Relaxed structures: TiGeN2O

In TiGeN2O, a fraction x of the Ge atoms was replaced by Si. Every composition used one cell of 10 atoms with 2 of these sites, and the atoms and the lattice relaxed.

TiGeN2O (Cc), relaxed in PBEsol (VASP):
{"group": "Cc", "cell": {"a": 9.798, "b": 6.001, "c": 5.241, "beta": 90.04}, "sites": [["Ge", "4a", 0.3219, 0.3544, 0.876], ["N", "4a", 0.2233, 0.1266, 0.7302], ["N", "4a", 0.2816, 0.3806, 0.2155], ["O", "4a", 0.4972, 0.2986, 0.8259], ["Ti", "4a", 0.1761, 0.1526, 0.3805]]}

Ti2SiGeN4O2 (P1), relaxed in PBE (CP2K):
10
Lattice="4.8748 -2.9838 -0.0111 4.8629 2.9641 0.0109 0.0001 0.0192 5.2066" pbc="T T T"
Ti 1.748 0.935 0.612
Ge 8.006 0.824 0.65
O 4.859 -1.703 0.821
N 2.126 -0.776 1.388
N 7.656 -0.736 1.582
Ti 1.698 -0.916 3.234
Si 8.023 -0.882 3.268
O 4.757 1.88 3.521
N 2.272 0.765 3.979
N 7.544 0.596 4.08
